Trigonal Ru3Co2Ga5 from first principles

The starting structure is that of RuGa (Pm-3m), with 2/5 of the Ru replaced by Co in one ordered arrangement.

Structure relaxed by PBE in the program Quantum ESPRESSO. Also run on that structure: r2SCAN (GPAW). Relaxed separately: the machine-learned potential SevenNet-0.

Computing times, on virtual CPUs of a shared server
Method | k-points | One run
PBE (Quantum ESPRESSO) | 9×9×9 | 3.2 min on 16 CPUs
r2SCAN (GPAW) | 9×9×9 | not given
SevenNet-0 | n/a | under 1 s on 1 CPU
One run is the wall time to compute the 10-atom cell from scratch, at fixed geometry with those k-points, plus any analysis of its bands, orbitals and charges, which differs between methods.

The density of states is a broadened average over interpolated bands, and can be 20% or more from the value at the Fermi level itself. The orbitals' densities at the program's own Fermi level add up to more than the PBE density of states. Two such values in three are over 10% too low, and some by half. The properties listed below are for a state with no moment on Co.

The crystal is trigonal (R-3m). Its primitive cell in JSON:
{"lattice_angstrom": [[-2.0996, 3.6366, 0.0], [2.0996, 3.6366, 0.0], [-2.0996, -1.2122, -8.6246]], "species": ["Co", "Co", "Ga", "Ga", "Ga", "Ga", "Ga", "Ru", "Ru", "Ru"], "fractional": [[0.8019, 0.3962, 0.5943], [0.1981, 0.6038, 0.4057], [0.1025, 0.795, 0.6925], [0.5, 0.0, 0.5], [0.8975, 0.205, 0.3075], [0.299, 0.402, 0.1031], [0.701, 0.598, 0.8969], [0.5965, 0.807, 0.2105], [0.0, 0.0, 0.0], [0.4035, 0.193, 0.7895]]}

At 0 K, SevenNet-0 finds no imaginary vibration in a supercell of 40 atoms.

Formation energy (eV/atom): PBE gives −0.258, SevenNet-0 gives −0.334
Volume per atom (Å³): PBE gives 13.17, SevenNet-0 gives 13.28
Bulk modulus (GPa): SevenNet-0 gives 183
Density of states at E_F (states/eV per atom): PBE gives 0.56, r2SCAN gives 0.50

It has no band gap in PBE, and the states at the Fermi level are mainly Ru d and Co d.